Relaxed structures: CsBiF6

Films of CsBiF6 with (11-20) faces were cut to different thicknesses. Each has the bulk's composition, and bare surfaces. The in-plane lattice was held at the bulk's, and all atoms relaxed.

CsBiF6 (R-3), relaxed in PBE (VASP):
{"group": "R-3", "cell": {"a": 8.248, "c": 8.469}, "sites": [["Bi", "3a", 0, 0, 0], ["Cs", "3b", 0, 0, 0.5], ["F", "18f", 0.0664, 0.2238, 0.1431]]}

The (11-20) surface of CsBiF6 (R-3), 4.1 Å film, relaxed in PBE (VASP):
8
Lattice="5.5356 0 0 -1.217 7.2848 0 0 0 16.1437" pbc="T T F"
F 3.823 2.714 6.635
F 0.662 4.447 6.701
F 3.83 5.377 7.938
Cs 2.768 0 8.072
Bi -0.608 3.642 8.072
F 0.488 1.908 8.205
F 3.657 2.838 9.442
F 0.495 4.571 9.509

The (11-20) surface of CsBiF6 (R-3), 8.2 Å film, relaxed in PBE (VASP):
16
Lattice="5.5356 0 0 -1.217 7.2848 0 0 0 20.2674" pbc="T T F"
F 3.647 2.873 6.527
F 0.661 4.436 6.523
F 0.341 1.832 7.908
Bi -0.607 3.647 7.891
F 3.98 5.462 7.932
Cs 2.767 0.004 8.219
F 3.683 2.936 9.358
F 0.65 4.346 9.353
F 1.244 0.706 10.909
F 3.06 6.582 10.914
Cs 2.16 3.639 12.049
F -0.27 5.465 12.336
F 4.586 1.81 12.359
Bi 4.317 7.28 12.376
F 1.28 0.77 13.741
F 3.049 6.491 13.744

The (11-20) surface of CsBiF6 (R-3), 12.4 Å film, relaxed in PBE (VASP):
24
Lattice="5.5356 0 0 -1.217 7.2848 0 0 0 24.3911" pbc="T T F"
F 3.844 2.764 6.466
F 0.849 4.291 6.699
F 4.018 5.482 7.66
Bi 4.91 3.659 7.942
Cs 2.769 0.009 8.088
F 0.276 1.841 8.242
F 3.445 3.091 9.252
F 0.433 4.476 9.493
F 3.259 6.546 10.617
F 1.56 0.508 10.982
F 4.779 1.871 11.903
Bi 0 0 12.196
Cs 2.159 3.642 12.196
F -0.46 5.414 12.488
F 2.759 6.776 13.41
F 1.06 0.739 13.774
F 3.886 2.809 14.898
F 0.873 4.194 15.139
F 4.042 5.444 16.15
Cs 1.55 7.276 16.303
Bi -0.592 3.626 16.449
F 0.301 1.803 16.731
F 3.47 2.994 17.692
F 0.475 4.521 17.925
